Relaxed structures: AgGaSTe

In AgGaSTe, one Te atom in 8 was replaced by Se or Bi. All runs used one cell of 32 atoms, in which the atoms and the lattice relaxed.

AgGaSTe (I212121), relaxed in r2SCAN+D3(BJ):
{"group": "I2_12_12_1", "cell": {"a": 5.811, "b": 6.269, "c": 11.075}, "sites": [["Ag", "4c", 0, 0.25, 0.5905], ["Ga", "4c", 0, 0.25, 0.1165], ["S", "4b", 0.25, 0.4486, 0], ["Te", "4a", 0.2468, 0, 0.25]]}

Se substituting for Te in AgGaSTe (I212121), 1 in 8, relaxed in r2SCAN:
32
Lattice="5.849 -6.2536 0.0217 5.849 6.2536 -0.0217 -5.849 -0.0404 11.0952" pbc="T T T"
S 4.398 -3.406 0.05
S 7.292 0.302 0.016
S 1.462 0.405 0.035
S 4.37 2.842 0.026
Ag 5.921 4.71 0.985
Ag 5.94 -1.619 1.162
Ga 8.781 1.555 1.272
Ga 2.908 1.638 1.356
Te 1.495 -3.137 2.785
Te 4.35 0.01 2.789
Te 10.199 -0.031 2.759
Se 1.596 3.117 2.763
Ga 2.908 4.596 4.17
Ga 2.932 -1.575 4.276
Ag 0.091 1.599 4.386
Ag 5.921 1.524 4.541
S 4.398 -2.868 5.52
S 7.311 -0.425 5.513
S 1.443 -0.322 5.531
S 4.37 3.392 5.5
Ag 2.868 -4.73 6.536
Ag 2.913 1.543 6.589
Ga -0.045 -1.565 6.809
Ga 5.841 -1.63 6.835
Te 1.405 -3.139 8.288
Te -1.496 -0.03 8.321
Te 4.426 -0.03 8.321
Te 1.405 3.078 8.355
Ga -0.008 -4.684 9.83
Ga -0.045 1.504 9.834
Ag -2.981 -1.584 10.128
Ag 2.913 -1.603 10.054

Se substituting for Te in AgGaSTe (I212121), 1 in 8, relaxed in PBEsol:
32
Lattice="5.7643 -6.1196 0.017 5.7643 6.1196 -0.017 -5.7643 -0.0309 11.1815" pbc="T T T"
S 4.338 -3.28 0.045
S 7.188 0.251 0.023
S 1.442 0.352 0.032
S 4.305 2.828 0.023
Ag 5.834 4.603 1
Ag 5.859 -1.588 1.17
Ga 8.661 1.524 1.288
Ga 2.867 1.602 1.372
Te 1.444 -3.068 2.804
Te 4.332 0.012 2.809
Se 1.534 3.052 2.787
Te 4.332 6.093 2.764
Ga 2.867 4.502 4.202
Ga 2.897 -1.539 4.302
Ag 0.095 1.572 4.421
Ag 5.834 1.501 4.574
S 4.338 -2.855 5.562
S 7.206 -0.367 5.559
S 1.424 -0.267 5.568
S 4.305 3.276 5.55
Ag 2.821 -4.62 6.589
Ag 2.862 1.512 6.645
Ga 5.755 -1.592 6.895
Ga -0.049 -1.521 6.865
Te 1.419 -3.061 8.347
Te -1.518 -0.023 8.386
Te 4.323 -0.023 8.386
Te 1.419 3.014 8.425
Ga -0.01 -4.574 9.894
Ga -0.049 1.474 9.907
Ag 2.862 -1.559 10.127
Ag -2.943 -1.546 10.201

Se substituting for Te in AgGaSTe (I212121), 1 in 8, relaxed in r2SCAN+D3(BJ):
32
Lattice="5.7961 -6.2314 0.0221 5.7961 6.2314 -0.0221 -5.7961 -0.0411 11.02" pbc="T T T"
S 7.226 0.303 0.016
S 1.449 0.408 0.033
S 4.331 2.834 0.027
S 4.36 -3.388 0.051
Ag 5.876 4.694 0.948
Ag 5.895 -1.613 1.131
Ga 8.703 1.55 1.273
Ga 2.883 1.632 1.357
Te 10.122 -0.032 2.739
Se 1.569 3.105 2.744
Te 1.466 -3.126 2.766
Te 4.326 0.011 2.771
Ga 2.883 4.579 4.131
Ga 2.907 -1.571 4.237
Ag 0.099 1.592 4.379
Ag 5.876 1.516 4.539
S 4.36 -2.864 5.481
S 7.245 -0.429 5.477
S 1.43 -0.324 5.494
S 4.331 3.377 5.461
Ag 2.836 -4.713 6.463
Ag 2.884 1.537 6.519
Ga -0.05 -1.557 6.772
Ga 5.786 -1.628 6.8
Te 1.405 -3.125 8.23
Te -1.506 -0.031 8.265
Te 4.371 -0.031 8.265
Te 1.405 3.063 8.3
Ga -0.01 -4.665 9.753
Ga -0.05 1.496 9.758
Ag 2.884 -1.598 10.011
Ag -2.96 -1.581 10.089

Bi substituting for Te in AgGaSTe (I212121), 1 in 8, relaxed in r2SCAN:
32
Lattice="5.7975 -6.2518 -0.0137 5.7975 6.2518 0.0137 -5.7975 0.0256 11.3786" pbc="T T T"
S 7.256 0.303 0.005
Ag 5.593 -1.465 0.982
Ag 5.839 4.699 1.042
Ga 8.704 1.544 1.335
Ga 2.815 1.667 1.281
Te 1.504 -3.119 2.838
Bi 7.004 -3.119 2.838
Te 4.29 6.175 2.847
Te 4.29 0.09 2.856
Ga 2.907 -1.532 4.355
Ga 2.815 4.598 4.422
Ag -0.204 1.478 4.708
Ag 5.839 1.565 4.661
S 4.369 -2.735 5.7
S 1.458 -0.29 5.685
S 4.401 3.459 5.704
S 7.299 -0.255 5.754
Ag 2.93 1.586 6.719
Ag 2.987 -4.632 6.759
Ga 0.041 -1.561 7.018
Ga 5.834 -1.498 7.031
Te -1.371 0.019 8.534
Te 4.362 0.019 8.534
Te 1.462 3.148 8.515
Te 1.462 -3.11 8.553
Ga 0.036 -4.716 10.023
Ga 0.041 1.599 10.05
Ag -2.81 -1.582 10.295
Ag 2.93 -1.548 10.349
S -4.296 0.293 11.314
S -1.429 -3.478 11.354
S -1.396 2.832 11.378

Bi substituting for Te in AgGaSTe (I212121), 1 in 8, relaxed in PBEsol:
32
Lattice="5.7097 -6.122 -0.0106 5.7097 6.122 0.0106 -5.7097 0.0193 11.4563" pbc="T T T"
S 4.34 2.79 0.005
Ag 5.486 -1.414 0.971
Ag 5.744 4.609 1.058
Ga 2.751 1.643 1.294
Ga 8.565 1.507 1.351
Te 1.435 -3.056 2.859
Bi 6.821 -3.056 2.859
Te 4.247 0.095 2.869
Te 4.247 6.036 2.87
Ga 2.855 -1.497 4.377
Ga 2.751 4.488 4.445
Ag 5.744 1.523 4.681
Ag -0.224 1.423 4.757
S 4.309 -2.708 5.736
S 1.437 -0.234 5.729
S 4.34 3.341 5.733
S 7.196 -0.195 5.793
Ag 2.973 -4.539 6.804
Ag 2.895 1.556 6.771
Ga 0.051 -1.539 7.072
Ga 5.755 -1.459 7.088
Te 1.487 -3.06 8.61
Te -1.371 0.014 8.592
Te 4.256 0.014 8.592
Te 1.487 3.089 8.575
Ga 0.046 -4.634 10.086
Ga 0.051 1.568 10.112
Ag -2.737 -1.554 10.37
Ag 2.895 -1.527 10.414
S -1.401 -3.385 11.438
S -4.223 0.224 11.392
S 1.437 0.263 11.455

Bi substituting for Te in AgGaSTe (I212121), 1 in 8, relaxed in r2SCAN+D3(BJ):
32
Lattice="5.739 -6.2335 -0.0149 5.739 6.2335 0.0149 -5.739 0.0279 11.304" pbc="T T T"
S 7.183 0.299 0.006
Ag 5.523 -1.459 0.941
Ag 5.781 4.688 1.01
Ga 8.616 1.536 1.338
Ga 2.778 1.665 1.29
Te 1.475 -3.11 2.819
Bi 6.899 -3.11 2.819
Te 4.26 0.093 2.835
Te 4.26 6.154 2.832
Ga 2.877 -1.522 4.314
Ga 2.778 4.583 4.377
Ag -0.216 1.473 4.711
Ag 5.781 1.56 4.657
S 1.444 -0.285 5.646
S 4.327 -2.717 5.663
S 7.232 -0.252 5.718
S 4.36 3.453 5.662
Ag 2.906 1.585 6.644
Ag 2.963 -4.614 6.688
Ga 0.043 -1.555 6.979
Ga 5.778 -1.488 6.997
Te 1.464 -3.099 8.496
Te -1.367 0.021 8.478
Te 4.301 0.021 8.478
Te 1.464 3.141 8.46
Ga 0.039 -4.704 9.945
Ga 0.043 1.597 9.977
Ag -2.776 -1.577 10.253
Ag 2.906 -1.544 10.312
S -4.246 0.294 11.238
S -1.412 -3.475 11.278
S -1.379 2.822 11.309
